Relaxed structures: K2Ag2ThS4

In K2Ag2ThS4, every K atom was replaced by Na, Rb or Cs. Each began in the structure of K2Ag2ThS4, and the atoms and the lattice relaxed within its symmetry.

Na2Ag2ThS4 (C2/m), relaxed in PBEsol (doubtful: two programs disagree under PBEsol):
{"group": "C2/m", "cell": {"a": 14.775, "b": 4.055, "c": 7.442, "beta": 116.64}, "sites": [["Ag", "4i", 0.1766, 0.5, 0.9714], ["Na", "4i", 0.1465, 0, 0.5568], ["S", "4i", 0.0072, 0.5, 0.2632], ["S", "4i", 0.2102, 0, 0.2147], ["Th", "2a", 0, 0, 0]]}

Rb2Ag2ThS4 (C2/m), relaxed in PBEsol:
{"group": "C2/m", "cell": {"a": 14.956, "b": 4.154, "c": 7.823, "beta": 109.48}, "sites": [["Ag", "4i", 0.1797, 0.5, 0.9856], ["Rb", "4i", 0.137, 0, 0.5685], ["S", "4i", 0.0127, 0.5, 0.7674], ["S", "4i", 0.1945, 0, 0.1863], ["Th", "2a", 0, 0, 0]]}

Cs2Ag2ThS4 (C2/m), relaxed in PBEsol:
{"group": "C2/m", "cell": {"a": 15.074, "b": 4.187, "c": 8.097, "beta": 108.56}, "sites": [["Ag", "4i", 0.1791, 0.5, 0.9843], ["Cs", "4i", 0.1379, 0, 0.5684], ["S", "4i", 0.0141, 0.5, 0.7774], ["S", "4i", 0.1916, 0, 0.1739], ["Th", "2a", 0, 0, 0]]}

Rb2Ag2ThS4 (C2/m), held on the lattice of K2Ag2ThS4, relaxed in r2SCAN:
{"group": "C2/m", "cell": {"a": 15.101, "b": 4.173, "c": 7.723, "beta": 110.89}, "sites": [["Ag", "4i", 0.1813, 0.5, 0.9847], ["Rb", "4i", 0.1357, 0, 0.5675], ["S", "4i", 0.0107, 0.5, 0.7624], ["S", "4i", 0.1953, 0, 0.192], ["Th", "2a", 0, 0, 0]]}

Rb2Ag2ThS4 (C2/m), held on the lattice of K2Ag2ThS4, relaxed in PBEsol:
{"group": "C2/m", "cell": {"a": 14.837, "b": 4.121, "c": 7.614, "beta": 110.26}, "sites": [["Ag", "4i", 0.1793, 0.5, 0.9847], ["Rb", "4i", 0.1358, 0, 0.5677], ["S", "4i", 0.0106, 0.5, 0.7601], ["S", "4i", 0.1963, 0, 0.1918], ["Th", "2a", 0, 0, 0]]}
